Relaxed structures: MgBi2TiO6

Biaxial strain was applied to MgBi2TiO6 in the (0001) plane. Positive strain is tensile. The atoms and the rest of the lattice relaxed, so that the only stress is the imposed one.

MgBi2TiO6 (R3), -1.6% biaxial strain in the (0001) plane, relaxed in LDA (VASP):
{"group": "R3", "cell": {"a": 5.435, "c": 13.817}, "sites": [["Bi", "3a", 0, 0, 0.0143], ["Bi", "3a", 0, 0, 0.5081], ["Mg", "3a", 0, 0, 0.7879], ["O", "9b", 0.0062, 0.5681, 0.5538], ["O", "9b", 0.0255, 0.435, 0.0518], ["Ti", "3a", 0, 0, 0.2863]]}

MgBi2TiO6 (R3), -0.8% biaxial strain in the (0001) plane, relaxed in LDA (VASP):
{"group": "R3", "cell": {"a": 5.479, "c": 13.726}, "sites": [["Bi", "3a", 0, 0, 0.4917], ["Bi", "3a", 0, 0, 0.9858], ["Mg", "3a", 0, 0, 0.2127], ["O", "9b", 0.1009, 0.3604, 0.2813], ["O", "9b", 0.1038, 0.7647, 0.7795], ["Ti", "3a", 0, 0, 0.7142]]}

MgBi2TiO6 (R3), +0.8% biaxial strain in the (0001) plane, relaxed in LDA (VASP):
{"group": "R3", "cell": {"a": 5.567, "c": 13.56}, "sites": [["Bi", "3a", 0, 0, 0.4913], ["Bi", "3a", 0, 0, 0.9861], ["Mg", "3a", 0, 0, 0.2141], ["O", "9b", 0.0998, 0.3633, 0.2807], ["O", "9b", 0.1021, 0.7641, 0.7794], ["Ti", "3a", 0, 0, 0.7151]]}

MgBi2TiO6 (R3), +1.6% biaxial strain in the (0001) plane, relaxed in LDA (VASP):
{"group": "R3", "cell": {"a": 5.611, "c": 13.484}, "sites": [["Bi", "3a", 0, 0, 0.4913], ["Bi", "3a", 0, 0, 0.9863], ["Mg", "3a", 0, 0, 0.2147], ["O", "9b", 0.0995, 0.3648, 0.2804], ["O", "9b", 0.1015, 0.7641, 0.7793], ["Ti", "3a", 0, 0, 0.7155]]}

MgBi2TiO6 (R3), +1.6% biaxial strain in the (0001) plane, other dimensions held, relaxed in LDA (VASP):
{"group": "R3", "cell": {"a": 5.611, "c": 13.641}, "sites": [["Bi", "3a", 0, 0, 0.4932], ["Bi", "3a", 0, 0, 0.9877], ["Mg", "3a", 0, 0, 0.2145], ["O", "9b", 0.0999, 0.3646, 0.2802], ["O", "9b", 0.1029, 0.7655, 0.7785], ["Ti", "3a", 0, 0, 0.7153]]}
